Relaxed structures: Ba2TiO4

In Ba2TiO4, one Ti atom in 4 was replaced by Y or Er. All runs used one cell of 28 atoms, in which the atoms and the lattice relaxed.

Er substituting for Ti in Ba2TiO4 (P21/c), 1 in 4, spin-polarized, relaxed in PBEsol:
28
Lattice="6.0784 0.0542 -0.09 0.0677 7.5698 0.0144 0.3932 0.0269 10.6175" pbc="T T T"
O 1.951 3.901 0.585
O 4.301 6.321 0.582
Ti 1.693 2.159 0.929
Ba 1.68 6.319 0.941
O 6.107 1.678 1.368
Ba 4.599 3.903 2.054
O 2.853 1.766 2.265
Ba 4.687 0.081 2.939
O 0.249 5.533 3.384
O 3.005 5.677 3.45
O 5.122 2.779 4.455
Ti 1.554 6.107 4.495
Ba 1.792 2.546 4.583
O 0.695 0.187 5.028
O 3.747 7.419 5.505
Ba 4.614 4.995 5.848
O 1.539 4.999 5.924
Er 4.99 1.401 5.974
O 3.374 2.407 6.797
O 6.302 1.877 7.498
Ba 2.119 7.558 7.578
O 3.847 5.68 8.335
Ba 1.883 3.759 8.497
O 0.62 6.185 9.208
Ti 5.121 5.498 9.625
Ba 5.16 1.31 9.747
O 2.477 1.281 10.013
O 5.472 3.787 9.981
